Relaxed structures: Ti3CN2

In Ti3CN2, every Ti atom was replaced by Zr or Hf. Each began in the structure of Ti3CN2, and the atoms and the lattice relaxed within its symmetry.

Ti3CN2 (C2/m), relaxed in optB88-vdW (CP2K):
{"group": "C2/m", "cell": {"a": 9.548, "b": 4.271, "c": 6.047, "beta": 108.37}, "sites": [["C", "4i", 0.1667, 0, 0.5843], ["N", "4i", 0.0005, 0.5, 0.2475], ["N", "4i", 0.1674, 0, 0.0827], ["Ti", "4i", 0.0007, 0, 0.2528], ["Ti", "4i", 0.1675, 0.5, 0.5832], ["Ti", "4i", 0.1691, 0.5, 0.0872]]}

Zr3CN2 (C2/m), relaxed in r2SCAN (VASP):
{"group": "C2/m", "cell": {"a": 10.356, "b": 4.622, "c": 6.558, "beta": 108.35}, "sites": [["C", "4i", 0.1669, 0, 0.5856], ["N", "4i", 0.0002, 0.5, 0.2457], ["N", "4i", 0.1672, 0, 0.0817], ["Zr", "4i", 0.0012, 0, 0.2536], ["Zr", "4i", 0.1674, 0.5, 0.5823], ["Zr", "4i", 0.1693, 0.5, 0.0871]]}

Zr3CN2 (C2/m), relaxed in PBEsol (VASP):
{"group": "C2/m", "cell": {"a": 10.277, "b": 4.589, "c": 6.506, "beta": 108.39}, "sites": [["C", "4i", 0.1669, 0, 0.5852], ["N", "4i", 0.0004, 0.5, 0.2467], ["N", "4i", 0.1673, 0, 0.0822], ["Zr", "4i", 0.001, 0, 0.2522], ["Zr", "4i", 0.1669, 0.5, 0.5827], ["Zr", "4i", 0.1686, 0.5, 0.0857]]}

Zr3CN2 (C2/m), relaxed in optB88-vdW (CP2K):
{"group": "C2/m", "cell": {"a": 10.357, "b": 4.624, "c": 6.558, "beta": 108.37}, "sites": [["C", "4i", 0.1669, 0, 0.5853], ["N", "4i", 0.0003, 0.5, 0.2464], ["N", "4i", 0.1673, 0, 0.082], ["Zr", "4i", 0.0011, 0, 0.2533], ["Zr", "4i", 0.1673, 0.5, 0.5824], ["Zr", "4i", 0.1691, 0.5, 0.0868]]}

Hf3CN2 (C2/m), relaxed in r2SCAN (VASP):
{"group": "C2/m", "cell": {"a": 10.187, "b": 4.543, "c": 6.451, "beta": 108.34}, "sites": [["C", "4i", 0.1669, 0, 0.5857], ["Hf", "4i", 0.0013, 0, 0.255], ["Hf", "4i", 0.1678, 0.5, 0.5818], ["Hf", "4i", 0.1697, 0.5, 0.0879], ["N", "4i", 0.0003, 0.5, 0.7553], ["N", "4i", 0.1667, 0, 0.0812]]}

Hf3CN2 (C2/m), relaxed in PBEsol (VASP):
{"group": "C2/m", "cell": {"a": 10.136, "b": 4.522, "c": 6.415, "beta": 108.37}, "sites": [["C", "4i", 0.1669, 0, 0.5853], ["Hf", "4i", 0.001, 0, 0.2534], ["Hf", "4i", 0.1674, 0.5, 0.5822], ["Hf", "4i", 0.169, 0.5, 0.0865], ["N", "4i", 0.0001, 0.5, 0.754], ["N", "4i", 0.1668, 0, 0.0818]]}

Hf3CN2 (C2/m), relaxed in optB88-vdW (CP2K):
{"group": "C2/m", "cell": {"a": 10.189, "b": 4.543, "c": 6.454, "beta": 108.32}, "sites": [["C", "4i", 0.167, 0, 0.5857], ["Hf", "4i", 0.0013, 0, 0.256], ["Hf", "4i", 0.1683, 0.5, 0.5817], ["Hf", "4i", 0.1702, 0.5, 0.0889], ["N", "4i", 0.0003, 0.5, 0.7552], ["N", "4i", 0.1667, 0, 0.0811]]}

Zr3CN2 (C2/m), held on the lattice of Ti3CN2, relaxed in r2SCAN (VASP):
{"group": "C2/m", "cell": {"a": 9.54, "b": 4.266, "c": 6.044, "beta": 108.36}, "sites": [["C", "4i", 0.1669, 0, 0.585], ["N", "4i", 0.0004, 0.5, 0.2472], ["N", "4i", 0.1674, 0, 0.0825], ["Zr", "4i", 0.0012, 0, 0.2506], ["Zr", "4i", 0.166, 0.5, 0.583], ["Zr", "4i", 0.1678, 0.5, 0.0843]]}

Zr3CN2 (C2/m), held on the lattice of Ti3CN2, relaxed in PBEsol (VASP):
{"group": "C2/m", "cell": {"a": 9.464, "b": 4.234, "c": 5.993, "beta": 108.39}, "sites": [["C", "4i", 0.1669, 0, 0.5846], ["N", "4i", 0.0007, 0.5, 0.2481], ["N", "4i", 0.1677, 0, 0.0829], ["Zr", "4i", 0.001, 0, 0.2495], ["Zr", "4i", 0.1657, 0.5, 0.5833], ["Zr", "4i", 0.1672, 0.5, 0.0834]]}

Zr3CN2 (C2/m), held on the lattice of Ti3CN2, relaxed in optB88-vdW (CP2K):
{"group": "C2/m", "cell": {"a": 9.548, "b": 4.271, "c": 6.047, "beta": 108.37}, "sites": [["C", "4i", 0.1669, 0, 0.5847], ["N", "4i", 0.0005, 0.5, 0.2477], ["N", "4i", 0.1675, 0, 0.0828], ["Zr", "4i", 0.0011, 0, 0.2503], ["Zr", "4i", 0.166, 0.5, 0.5831], ["Zr", "4i", 0.1676, 0.5, 0.084]]}
